Relaxed structures: RuCu2Al6

Films of RuCu2Al6 with (10-10) faces were cut to different thicknesses. Each has the bulk's composition, and bare surfaces. Indices refer to the conventional cell of the ordered crystal (P-3m1). On the cubic axes of the simpler crystal in which Cu and Ru aren't told apart, (10-10) is of the type {211}. The in-plane lattice was held at the bulk's, and all atoms relaxed.

RuCu2Al6 (P-3m1), relaxed in PBE (GPAW):
{"group": "P-3m1", "cell": {"a": 4.076, "c": 10.355}, "sites": [["Al", "2c", 0, 0, 0.2469], ["Al", "2d", "1/3", "2/3", 0.0874], ["Al", "2d", "1/3", "2/3", 0.584], ["Cu", "2d", "1/3", "2/3", 0.3399], ["Ru", "1a", 0, 0, 0]]}

The (10-10) surface of RuCu2Al6 (P-3m1), 3.5 Å film, relaxed in PBE (GPAW):
9
Lattice="4.0761 0 0 0 10.3537 0 0 0 15.3512" pbc="T T F"
Cu 0 6.84 6.532
Al 0 4.281 6.566
Al 0 9.378 6.713
Al 2.038 2.503 7.38
Ru 2.038 0 7.676
Al 2.038 7.851 7.971
Al 0 0.976 8.639
Cu 0 3.514 8.819
Al 0 6.072 8.785

The (10-10) surface of RuCu2Al6 (P-3m1), 7.1 Å film, relaxed in PBE (GPAW):
18
Lattice="4.0761 0 0 0 10.3537 0 0 0 18.878" pbc="T T F"
Cu 0 6.768 6.516
Al 0 4.295 6.646
Al 0 9.335 6.715
Ru 2.038 -0.001 7.563
Al 2.038 2.523 7.701
Al 2.038 7.791 7.657
Al 0 0.799 8.922
Cu 0 3.463 8.922
Al 0 6.03 8.9
Al 2.038 4.323 9.978
Cu 2.038 6.891 9.956
Al 2.038 9.555 9.956
Al 0 2.562 11.221
Al 0 7.831 11.177
Ru 0 0.001 11.315
Al 2.038 1.019 12.163
Al 2.038 6.059 12.232
Cu 2.038 3.586 12.362

The (10-10) surface of RuCu2Al6 (P-3m1), 10.6 Å film, relaxed in PBE (GPAW):
27
Lattice="4.0761 0 0 0 10.3537 0 0 0 22.4048" pbc="T T F"
Cu 0 6.726 6.549
Al 0 4.259 6.597
Al 0 9.302 6.697
Ru 2.038 10.329 7.535
Al 2.038 2.542 7.677
Al 2.038 7.759 7.696
Al 0 0.868 8.815
Cu 0 3.468 8.91
Al 0 6.001 8.928
Al 2.038 9.547 9.932
Al 2.038 4.289 10.04
Cu 2.038 6.865 10.02
Ru 0 0 11.202
Al 0 2.502 11.237
Al 0 7.852 11.168
Cu 2.038 3.489 12.385
Al 2.038 6.064 12.365
Al 2.038 0.807 12.472
Al 0 4.352 13.477
Cu 0 6.886 13.495
Al 0 9.485 13.589
Al 2.038 2.594 14.709
Al 2.038 7.812 14.728
Ru 2.038 0.025 14.869
Al 0 1.052 15.708
Al 0 6.094 15.808
Cu 0 3.627 15.855

The (10-10) surface of RuCu2Al6 (P-3m1), 14.1 Å film, relaxed in PBE (GPAW):
36
Lattice="4.0761 0 0 0 10.3537 0 0 0 25.9316" pbc="T T F"
Cu 0 6.761 6.547
Al 0 4.3 6.584
Al 0 9.333 6.704
Ru 2.038 10.343 7.549
Al 2.038 2.539 7.683
Al 2.038 7.791 7.728
Al 0 0.83 8.882
Cu 0 3.49 8.879
Al 0 6.034 8.92
Al 2.038 4.301 10.038
Cu 2.038 6.873 10.035
Al 2.038 9.593 9.96
Al 0 2.568 11.203
Al 0 7.833 11.17
Ru 0 0.006 11.304
Al 2.038 1.007 12.335
Cu 2.038 3.538 12.403
Al 2.038 6.047 12.366
Cu 0 6.816 13.529
Al 0 4.307 13.565
Al 0 9.347 13.596
Ru 2.038 10.348 14.628
Al 2.038 7.785 14.729
Al 2.038 2.52 14.762
Cu 0 3.481 15.896
Al 0 6.053 15.894
Al 0 0.761 15.972
Al 2.038 4.32 17.012
Al 2.038 9.523 17.05
Cu 2.038 6.864 17.053
Al 0 2.563 18.203
Al 0 7.815 18.249
Ru 0 0.01 18.383
Al 2.038 1.02 19.228
Al 2.038 6.053 19.348
Cu 2.038 3.593 19.385
